Relaxed structures: Ti2PtCuAl2

In Ti2PtCuAl2, every Pt atom was replaced by Rh or Ag. Each began in the structure of Ti2PtCuAl2, and the atoms and the lattice relaxed within its symmetry.

Ti2PtCuAl2 (P-6m2), relaxed in optB88-vdW (VASP):
{"group": "P-6m2", "cell": {"a": 4.378, "c": 5.468}, "sites": [["Al", "1d", "1/3", "2/3", 0.5], ["Al", "1e", "2/3", "1/3", 0], ["Cu", "1f", "2/3", "1/3", 0.5], ["Pt", "1c", "1/3", "2/3", 0], ["Ti", "2g", 0, 0, 0.2514]]}

Ti2PtCuAl2 (P-6m2), relaxed in TM (VASP):
{"group": "P-6m2", "cell": {"a": 4.333, "c": 5.445}, "sites": [["Al", "1d", "1/3", "2/3", 0.5], ["Al", "1e", "2/3", "1/3", 0], ["Cu", "1f", "2/3", "1/3", 0.5], ["Pt", "1c", "1/3", "2/3", 0], ["Ti", "2g", 0, 0, 0.2503]]}

Ti2PtCuAl2 (P-6m2), relaxed in HSEsol+SOC (our DFT code):
{"group": "P-6m2", "cell": {"a": 4.323, "c": 5.417}, "sites": [["Al", "1d", "1/3", "2/3", 0.5], ["Al", "1e", "2/3", "1/3", 0], ["Cu", "1f", "2/3", "1/3", 0.5], ["Pt", "1c", "1/3", "2/3", 0], ["Ti", "2g", 0, 0, 0.2505]]}

Ti2RhCuAl2 (P-6m2), relaxed in PBEsol (our DFT code):
{"group": "P-6m2", "cell": {"a": 4.357, "c": 5.239}, "sites": [["Al", "1d", "1/3", "2/3", 0.5], ["Al", "1e", "2/3", "1/3", 0], ["Cu", "1f", "2/3", "1/3", 0.5], ["Rh", "1c", "1/3", "2/3", 0], ["Ti", "2g", 0, 0, 0.2414]]}

Ti2RhCuAl2 (P-6m2), relaxed in optB88-vdW (VASP):
{"group": "P-6m2", "cell": {"a": 4.398, "c": 5.286}, "sites": [["Al", "1d", "1/3", "2/3", 0.5], ["Al", "1e", "2/3", "1/3", 0], ["Cu", "1f", "2/3", "1/3", 0.5], ["Rh", "1c", "1/3", "2/3", 0], ["Ti", "2g", 0, 0, 0.2418]]}

Ti2RhCuAl2 (P-6m2), relaxed in TM (VASP):
{"group": "P-6m2", "cell": {"a": 4.352, "c": 5.306}, "sites": [["Al", "1d", "1/3", "2/3", 0.5], ["Al", "1e", "2/3", "1/3", 0], ["Cu", "1f", "2/3", "1/3", 0.5], ["Rh", "1c", "1/3", "2/3", 0], ["Ti", "2g", 0, 0, 0.2425]]}

Ti2RhCuAl2 (P-6m2), relaxed in r2SCAN+SOC (our DFT code):
{"group": "P-6m2", "cell": {"a": 4.363, "c": 5.317}, "sites": [["Al", "1d", "1/3", "2/3", 0.5], ["Al", "1e", "2/3", "1/3", 0], ["Cu", "1f", "2/3", "1/3", 0.5], ["Rh", "1c", "1/3", "2/3", 0], ["Ti", "2g", 0, 0, 0.2417]]}

Ti2RhCuAl2 (P-6m2), relaxed in HSE06 (our DFT code):
{"group": "P-6m2", "cell": {"a": 4.381, "c": 5.263}, "sites": [["Al", "1d", "1/3", "2/3", 0.5], ["Al", "1e", "2/3", "1/3", 0], ["Cu", "1f", "2/3", "1/3", 0.5], ["Rh", "1c", "1/3", "2/3", 0], ["Ti", "2g", 0, 0, 0.2414]]}

Ti2RhCuAl2 (P-6m2), relaxed in HSEsol+SOC (our DFT code):
{"group": "P-6m2", "cell": {"a": 4.356, "c": 5.191}, "sites": [["Al", "1d", "1/3", "2/3", 0.5], ["Al", "1e", "2/3", "1/3", 0], ["Cu", "1f", "2/3", "1/3", 0.5], ["Rh", "1c", "1/3", "2/3", 0], ["Ti", "2g", 0, 0, 0.2405]]}

Ti2AgCuAl2 (P-6m2), relaxed in PBEsol (our DFT code):
{"group": "P-6m2", "cell": {"a": 4.336, "c": 5.631}, "sites": [["Ag", "1c", "1/3", "2/3", 0], ["Al", "1d", "1/3", "2/3", 0.5], ["Al", "1e", "2/3", "1/3", 0], ["Cu", "1f", "2/3", "1/3", 0.5], ["Ti", "2g", 0, 0, 0.2585]]}

Ti2AgCuAl2 (P-6m2), relaxed in optB88-vdW (VASP):
{"group": "P-6m2", "cell": {"a": 4.376, "c": 5.693}, "sites": [["Ag", "1c", "1/3", "2/3", 0], ["Al", "1d", "1/3", "2/3", 0.5], ["Al", "1e", "2/3", "1/3", 0], ["Cu", "1f", "2/3", "1/3", 0.5], ["Ti", "2g", 0, 0, 0.2592]]}

Ti2AgCuAl2 (P-6m2), relaxed in TM (VASP):
{"group": "P-6m2", "cell": {"a": 4.34, "c": 5.657}, "sites": [["Ag", "1c", "1/3", "2/3", 0], ["Al", "1d", "1/3", "2/3", 0.5], ["Al", "1e", "2/3", "1/3", 0], ["Cu", "1f", "2/3", "1/3", 0.5], ["Ti", "2g", 0, 0, 0.2573]]}

Ti2AgCuAl2 (P-6m2), relaxed in r2SCAN+SOC (our DFT code):
{"group": "P-6m2", "cell": {"a": 4.349, "c": 5.694}, "sites": [["Ag", "1c", "1/3", "2/3", 0], ["Al", "1d", "1/3", "2/3", 0.5], ["Al", "1e", "2/3", "1/3", 0], ["Cu", "1f", "2/3", "1/3", 0.5], ["Ti", "2g", 0, 0, 0.2581]]}

Ti2AgCuAl2 (P-6m2), relaxed in HSE06 (our DFT code):
{"group": "P-6m2", "cell": {"a": 4.359, "c": 5.703}, "sites": [["Ag", "1c", "1/3", "2/3", 0], ["Al", "1d", "1/3", "2/3", 0.5], ["Al", "1e", "2/3", "1/3", 0], ["Cu", "1f", "2/3", "1/3", 0.5], ["Ti", "2g", 0, 0, 0.259]]}

Ti2AgCuAl2 (P-6m2), relaxed in HSEsol+SOC (our DFT code):
{"group": "P-6m2", "cell": {"a": 4.322, "c": 5.651}, "sites": [["Ag", "1c", "1/3", "2/3", 0], ["Al", "1d", "1/3", "2/3", 0.5], ["Al", "1e", "2/3", "1/3", 0], ["Cu", "1f", "2/3", "1/3", 0.5], ["Ti", "2g", 0, 0, 0.2586]]}
